Relaxed structures: Pb5Se2Te3

In Pb5Se2Te3, one Se atom in 6 was replaced by S or Bi. All runs used one cell of 30 atoms, in which the atoms and the lattice relaxed.

Pb5Se2Te3 (started in Immm), relaxed in LDA (VASP):
{"group": "C2/m", "cell": {"a": 7.683, "b": 22.113, "c": 4.415, "beta": 125.05}, "sites": [["Pb", "2c", 0, 0, 0.5], ["Pb", "4h", 0, 0.207, 0.5], ["Pb", "4h", 0, 0.3949, 0.5], ["Se", "4g", 0, 0.3001, 0], ["Te", "2b", 0, 0.5, 0], ["Te", "4g", 0, 0.1033, 0]]}

S substituting for Se in Pb5Se2Te3 (Immm), 1 in 6, relaxed in r2SCAN (our DFT code):
30
Lattice="4.4969 6.4138 0 -8.9958 6.4151 0 -2.2485 -3.2069 11.2739" pbc="T T T"
Te -2.228 3.209 0.023
Te 2.248 3.207 0.005
Te -2.271 9.62 0.023
Te 0 0 2.332
Te -4.493 6.417 2.325
Te -0.006 6.412 2.325
Pb -4.498 3.208 2.369
Pb 0.051 3.206 2.417
Pb -4.55 9.623 2.417
Se -6.753 3.228 4.514
Se -2.242 3.188 4.514
S 2.248 3.207 4.528
Pb -2.252 -0.041 4.658
Pb -2.249 6.414 4.667
Pb -6.744 6.456 4.658
Pb -4.498 3.208 6.606
Pb 0.045 3.201 6.565
Pb -4.544 9.628 6.565
Se 0 0 6.751
Se -4.497 6.417 6.763
Se -0.001 6.412 6.763
Pb -2.251 0.005 8.91
Te -6.766 3.206 8.923
Te -2.23 3.209 8.923
Te 2.248 3.207 8.942
Pb -6.745 6.411 8.91
Pb -2.249 6.414 8.926
Pb -4.498 3.208 11.248
Pb -8.993 3.203 11.268
Pb -0.003 3.212 11.268

S substituting for Se in Pb5Se2Te3 (Immm), 1 in 6, relaxed in PBEsol (our DFT code) (doubtful: it relaxed to a cell whose proportions differ from the given one's by over 8%):
30
Lattice="4.4388 6.3303 0 -8.8796 6.3317 0 -2.2194 -3.1651 11.1177" pbc="T T T"
Te -2.195 3.168 0.026
Te 2.219 3.165 0.002
Te -2.245 9.494 0.026
Te 0 0 2.295
Pb -4.44 3.166 2.338
Te -4.433 6.333 2.287
Te -0.008 6.329 2.287
Pb 0.055 3.164 2.387
Pb -4.495 9.498 2.387
Se -2.214 3.143 4.444
Se -6.666 3.188 4.444
S 2.219 3.165 4.456
Pb -2.224 -0.049 4.594
Pb -2.22 6.331 4.602
Pb -6.656 6.38 4.594
Pb -4.44 3.166 6.512
Pb 0.042 3.16 6.477
Pb -4.483 9.502 6.477
Se 0 0 6.663
Se -4.438 6.334 6.676
Se -0.003 6.328 6.676
Pb -2.222 0.004 8.787
Te -6.68 3.164 8.797
Te -2.199 3.168 8.797
Te 2.219 3.165 8.821
Pb -6.658 6.328 8.787
Pb -2.22 6.331 8.812
Pb -8.877 3.162 11.112
Pb -4.44 3.166 11.091
Pb -0.002 3.17 11.112

S substituting for Se in Pb5Se2Te3 (Immm), 1 in 6, relaxed in HSE06 (our DFT code):
30
Lattice="4.491 6.3925 0 -8.9802 6.3913 0 -2.2455 -3.1963 11.2546" pbc="T T T"
Te -2.224 3.197 0.021
Te 2.245 3.196 0.002
Te -2.265 9.586 0.021
Te 0 0 2.321
Te -4.485 6.393 2.315
Te -0.004 6.391 2.315
Pb -4.49 3.196 2.366
Pb 0.053 3.195 2.416
Pb -4.543 9.589 2.416
Se -6.743 3.215 4.504
Se -2.237 3.176 4.504
S 2.245 3.196 4.519
Pb -2.247 -0.04 4.649
Pb -6.733 6.431 4.649
Pb -2.245 6.392 4.655
Pb -4.49 3.196 6.599
Pb 0.044 3.19 6.562
Pb -4.533 9.593 6.562
Se 0 0 6.737
Se -4.489 6.394 6.747
Se 0 6.39 6.747
Pb -2.248 0.004 8.899
Te -6.753 3.193 8.91
Te -2.227 3.198 8.91
Te 2.246 3.196 8.929
Pb -6.732 6.387 8.899
Pb -2.245 6.392 8.915
Pb -8.978 3.191 11.249
Pb -4.49 3.196 11.235
Pb -0.002 3.201 11.249

Bi substituting for Se in Pb5Se2Te3 (Immm), 1 in 6, relaxed in r2SCAN (our DFT code):
30
Lattice="4.5077 6.4398 0 -9.0357 6.4542 0 -2.2539 -3.2199 11.3349" pbc="T T T"
Pb -2.264 6.447 0.029
Pb 2.257 6.426 0.024
Pb -6.785 6.468 0.024
Te 0 0 2.315
Pb -0.104 3.223 2.334
Te -4.522 6.448 2.326
Te -0.006 6.446 2.326
Pb -4.424 9.671 2.334
Pb -4.518 3.227 2.41
Se -6.762 3.158 4.533
Bi 2.254 3.22 4.491
Se -2.274 3.296 4.533
Pb -2.261 0.001 4.718
Pb -2.264 6.447 4.694
Pb -6.774 6.453 4.718
Pb -4.518 3.227 6.64
Pb -0.059 3.216 6.696
Pb -4.469 9.678 6.696
Se 0 0 6.822
Se -4.516 6.436 6.794
Se -0.012 6.458 6.794
Pb -2.264 6.447 8.925
Pb -2.246 -0.008 8.954
Te -6.74 3.229 9.02
Te -2.296 3.225 9.02
Te 2.254 3.22 8.995
Pb -6.789 6.462 8.954
Te -4.557 0.004 11.293
Te 0 0 11.319
Te -4.478 6.45 11.293

Bi substituting for Se in Pb5Se2Te3 (Immm), 1 in 6, relaxed in PBEsol (our DFT code) (doubtful: it relaxed to a cell whose proportions differ from the given one's by over 8%):
30
Lattice="4.4411 6.3516 0 -8.9172 6.3763 0 -2.2205 -3.1758 11.1862" pbc="T T T"
Pb 2.219 6.342 0.02
Pb -6.695 6.386 0.02
Pb -2.238 6.364 0.043
Te 0 0 2.297
Pb -0.107 3.179 2.285
Te -4.469 6.367 2.303
Te -0.007 6.361 2.303
Pb -4.369 9.549 2.285
Pb -4.459 3.188 2.37
Bi 2.221 3.176 4.423
Se -6.673 3.133 4.473
Se -2.244 3.244 4.473
Pb -2.238 6.364 4.629
Pb -2.223 0.027 4.654
Pb -6.695 6.35 4.654
Pb -4.459 3.188 6.555
Pb -0.066 3.173 6.608
Pb -4.41 9.555 6.608
Se 0 0 6.739
Se -4.461 6.35 6.712
Se -0.015 6.377 6.712
Pb -2.224 -0.006 8.835
Pb -6.694 6.382 8.835
Pb -2.238 6.364 8.79
Te -6.651 3.194 8.915
Te -2.267 3.182 8.915
Te 2.221 3.176 8.883
Te -4.504 0.006 11.139
Te -4.413 6.37 11.139
Te 0 0 11.177

Bi substituting for Se in Pb5Se2Te3 (Immm), 1 in 6, relaxed in LDA (VASP):
30
Lattice="4.4088 6.3017 0 -8.8504 6.3248 0 -2.2044 -3.1508 11.1007" pbc="T T T"
Pb -6.645 6.332 0.017
Pb -2.221 6.313 0.035
Pb 2.203 6.294 0.017
Te 0 0 2.282
Pb -4.425 3.162 2.348
Pb -0.103 3.154 2.269
Te -4.435 6.316 2.293
Te -0.007 6.311 2.293
Pb -4.339 9.472 2.269
Se -6.625 3.108 4.441
Se -2.226 3.216 4.441
Bi 2.204 3.151 4.392
Pb -2.21 0.033 4.616
Pb -6.64 6.291 4.616
Pb -2.221 6.313 4.597
Pb -4.425 3.162 6.502
Pb -0.068 3.149 6.552
Pb -4.374 9.477 6.552
Se 0 0 6.695
Se -4.429 6.3 6.663
Se -0.012 6.326 6.663
Pb -2.221 6.313 8.72
Pb -2.205 -0.006 8.76
Te -6.599 3.169 8.847
Te -2.251 3.156 8.847
Te 2.204 3.151 8.816
Pb -6.646 6.331 8.76
Te -4.473 0.007 11.057
Te 0 0 11.094
Te -4.377 6.318 11.057

Bi substituting for Se in Pb5Se2Te3 (Immm), 1 in 6, relaxed in HSE06 (our DFT code):
30
Lattice="4.5044 6.4243 0 -9.0059 6.4223 0 -2.2522 -3.2121 11.3099" pbc="T T T"
Pb -6.772 6.436 0.018
Pb -2.251 6.423 0.036
Pb 2.271 6.411 0.018
Te 0 0 2.312
Pb -0.101 3.212 2.325
Te -4.514 6.424 2.324
Te 0.012 6.423 2.324
Pb -4.4 9.635 2.325
Pb -4.503 3.211 2.399
Se -6.747 3.138 4.524
Bi 2.252 3.212 4.488
Se -2.259 3.284 4.524
Pb -2.257 -0.001 4.703
Pb -6.749 6.423 4.703
Pb -2.251 6.423 4.671
Pb -4.503 3.211 6.626
Pb -0.068 3.214 6.683
Pb -4.434 9.632 6.683
Se 0 0 6.809
Se -4.501 6.412 6.778
Se -0.001 6.435 6.778
Pb -2.235 -0.01 8.937
Pb -6.771 6.433 8.937
Pb -2.251 6.423 8.903
Te -6.712 3.21 9.007
Te -2.293 3.213 9.007
Te 2.252 3.212 8.975
Te -4.554 0 11.266
Te 0 0 11.298
Te -4.452 6.422 11.266
